Crystal record: TiWAl6 (P4/mmm)

TiWAl6 was built from TiTaAl6 (P4/mmm) by replacing Ta by W.

How was it computed?
PBE: plane-wave DFT (VASP), gave the structure
PET-MAD-S 1.6: machine-learned potential, relaxed for itself
r2SCAN: meta-GGA DFT (VASP), at the PBE geometry

Computing times, on virtual CPUs of a shared server
Method | k-points | One run
PBE (VASP) | 9×9×4 | 1.7 min on 1 CPU
r2SCAN (VASP) | 9×9×4 | 3.1 min on 1 CPU
PET-MAD-S 1.6 | n/a | 1.5 s on 1 CPU
One run is the wall time to compute the 8-atom cell from scratch, at fixed geometry with those k-points, plus any analysis of its bands, orbitals and charges, which differs between methods.

The density of states is a broadened average over interpolated bands, and can be 20% or more from the value at the Fermi level itself.

What does the calculation predict?
Method | Formation energy (eV/atom) | Volume per atom (Å³) | Bulk modulus (GPa) | Density of states at E_F (states/eV per atom)
PBE | −0.282 | 15.43 | n/a | 0.37
PET-MAD-S 1.6 | −0.328 | 15.11 | 122 | n/a
r2SCAN | n/a | n/a | n/a | 0.28

It has no band gap in PBE, and the states at the Fermi level are mainly W d and Ti d. The force field EAM disagrees on the bulk modulus, giving 82 GPa.

What is known of its stability?
At 0 K, PET-MAD-S 1.6 finds no imaginary vibration in a supercell of 32 atoms.

Where are the atoms?
data_TiWAl6
_symmetry_space_group_name_H-M 'P4/mmm'
_symmetry_Int_Tables_number 123
_cell_length_a 3.82
_cell_length_b 3.82
_cell_length_c 8.461
_cell_angle_alpha 90
_cell_angle_beta 90
_cell_angle_gamma 90
loop_
_atom_site_label
_atom_site_fract_x
_atom_site_fract_y
_atom_site_fract_z
Al1 0.5 0.5 0
Al2 0 0 0.5
Al3 0 0.5 0.2505
Ti1 0.5 0.5 0.5
W1 0 0 0